Computed properties of Sn3Ge7Pb6 (R3m)

This crystal was modelled from Sn3Ge7Si6 (R3m; itself made from Si by substitution) by replacing Si by Pb.

How was it computed?
VASP relaxed the cell in r2SCAN, with PBE PAW potentials (Ge_d, Sn_d, Pb_d), a 520 eV cutoff, Gaussian smearing of 0.1 eV. A copy was also relaxed with the machine-learned potential MACE-MPA-0.

Computing times, on virtual CPUs of a shared AMD EPYC server
Method | k-points | One run
r2SCAN (VASP) | 8×8×8 | 18 min on 16 CPUs
mBEEF (VASP) | 8×8×8 | 16 min on 16 CPUs
MACE-MPA-0 | n/a | under 1 s on 1 CPU
One run is the wall time to compute the 16-atom cell from scratch, at fixed geometry with those k-points, plus any analysis of its bands, orbitals and charges, which differs between methods.

The density of states is a broadened average over interpolated bands, and can be 20% or more from the value at the Fermi level itself.

Where are the atoms?
The crystal is trigonal (R3m). Its primitive cell in fractional coordinates:
a, b, c = 4.47, 4.47, 29.694 Å; α, β, γ = 90°, 94.32°, 120°
Pb 0.0643 0.0322 0.0964
Pb 0.1321 0.066 0.1981
Pb 0.0568 0.5284 0.5852
Pb 0.8159 0.908 0.7239
Pb 0.5651 0.2826 0.8477
Pb 0.6332 0.3166 0.9498
Ge 0.3763 0.6882 0.0645
Ge 0.8196 0.4098 0.2294
Ge 0.5574 0.7787 0.3361
Ge 0.8752 0.4376 0.3128
Ge 0.3032 0.1516 0.4548
Ge 0.8774 0.9387 0.8161
Ge 0.321 0.6605 0.9816
Sn 0.6176 0.8088 0.4265
Sn 0.3629 0.1815 0.5444
Sn 0.1219 0.5609 0.6828

What does the calculation predict?
Formation energy (eV/atom): r2SCAN gives 0.186, MACE-MPA-0 gives 0.208
Volume per atom (Å³): r2SCAN gives 31.99, MACE-MPA-0 gives 32.48
Density of states within 0.4 eV of E_F (states/eV per atom): r2SCAN gives 0.17

It has no band gap in r2SCAN.

What is known of its stability?
At 0 K, MACE-MPA-0 finds a vibration that is very soft or unstable. In r2SCAN it is unstable against its elements.